Crystal record: Cd2Ni2OF6 (Fd-3m)

The starting structure is that of Hg2Ni2OF6 (Fd-3m), with Hg replaced by Cd.

Method
VASP relaxed the atoms and the lattice in PBE+U, with PBE PAW potentials (O, F, Ni_pv, Cd), a 520 eV cutoff, Gaussian smearing of 0.05 eV, U = 6.2 eV on Ni d and 4×4×4 k-points along the computed cell's own vectors. r2SCAN was run once at that geometry, with no U, from the same starting spins. The spins are collinear and spin–orbit coupling is left out, so no moment has an orbital part. An atom's moment is the part within a sphere round it, so the atoms' moments needn't add up to the cell's. In a test, such moments on V to Ni lay typically 0.2 to 0.4 μB from measured ordered moments. In a test, a search of spin orders like the one below ended with antiparallel spins for three in four known antiferromagnets, and with parallel ones for seven in eight ferromagnets.

Computing times, on virtual CPUs of a shared server
Method | k-points | Work | Runs | Total CPU time
PBE+U (VASP) | 4×4×4 | 1 cell of 22 atoms, relaxed | 6 | 3.6 h
r2SCAN (VASP) | 4×4×4 | 1 cell of 22 atoms, fixed geometry | 1 | 85 min
A total includes any relaxation, mostly from another method's geometry, and further runs for band edges, spin states, other properties or references, whose cells and meshes can differ.

The PBE+U formation energy is against the pure elements, each relaxed by the same method but with no U on Ni. It includes the fitted corrections of Wang et al. (2021) that the Materials Project uses: −0.687 eV for each O, −0.462 eV for each F and −2.541 eV for each Ni. In a test on known compounds, such values lay typically 0.05 eV per atom from measured enthalpies, and over 0.18 in one case of ten. It doesn't show whether the crystal is stable against other compounds.

Results
Property | Method and value
Net spin moment of the 22-atom cell | PBE+U gives 0.00 μB, r2SCAN gives 0.00 μB
Formation energy | PBE+U gives −2.241 eV/atom
Volume | PBE+U gives 12.70 Å³ per atom

In PBE+U the state given has antiparallel spins that cancel, and a gap at the computed k-points. Its spins started with sizes of 3 μB on Ni. The crystal was first relaxed from a start with parallel spins, and two other patterns of signs were then tried at that geometry. The lower lay 9 meV per atom of Ni below the first state, so it was relaxed in its turn and is the one given. The first had parallel spins, with a net moment of 8.00 μB for this cell. So small a difference leaves the true order open. The relaxation kept the symmetry of the atoms and their starting spins. Any distortions of under 0.02 Å were then averaged out.

Structure
The crystal is cubic (Fd-3m). Its 22-atom cell in JSON:
{"lattice_angstrom": [[0.0, 5.1884, 5.1884], [5.1884, 0.0, 5.1884], [5.1884, 5.1884, 0.0]], "species": ["O", "O", "F", "F", "F", "F", "F", "F", "F", "F", "F", "F", "F", "F", "Ni", "Ni", "Ni", "Ni", "Cd", "Cd", "Cd", "Cd"], "fractional": [[0.25, 0.25, 0.25], [0.0, 0.0, 0.0], [0.7026, 0.2974, 0.7026], [0.9526, 0.9526, 0.5474], [0.5474, 0.5474, 0.9526], [0.9526, 0.5474, 0.9526], [0.9526, 0.5474, 0.5474], [0.5474, 0.9526, 0.9526], [0.2974, 0.7026, 0.7026], [0.2974, 0.2974, 0.7026], [0.7026, 0.7026, 0.2974], [0.7026, 0.2974, 0.2974], [0.5474, 0.9526, 0.5474], [0.2974, 0.7026, 0.2974], [0.125, 0.625, 0.625], [0.625, 0.125, 0.625], [0.625, 0.625, 0.125], [0.625, 0.625, 0.625], [0.125, 0.125, 0.625], [0.125, 0.125, 0.125], [0.625, 0.125, 0.125], [0.125, 0.625, 0.125]]}

Spin moments in μB, in the same order of atoms:
PBE+U: 0.00 0.00 0.00 0.04 −0.04 0.00 0.00 0.00 0.00 0.04 −0.04 0.00 0.00 0.00 1.84 1.84 −1.84 −1.84 0.00 0.00 0.00 0.00
r2SCAN: 0.00 0.00 0.00 0.07 −0.07 0.00 0.00 0.00 0.00 0.07 −0.07 0.00 0.00 0.00 1.75 1.75 −1.75 −1.75 0.00 0.00 0.00 0.00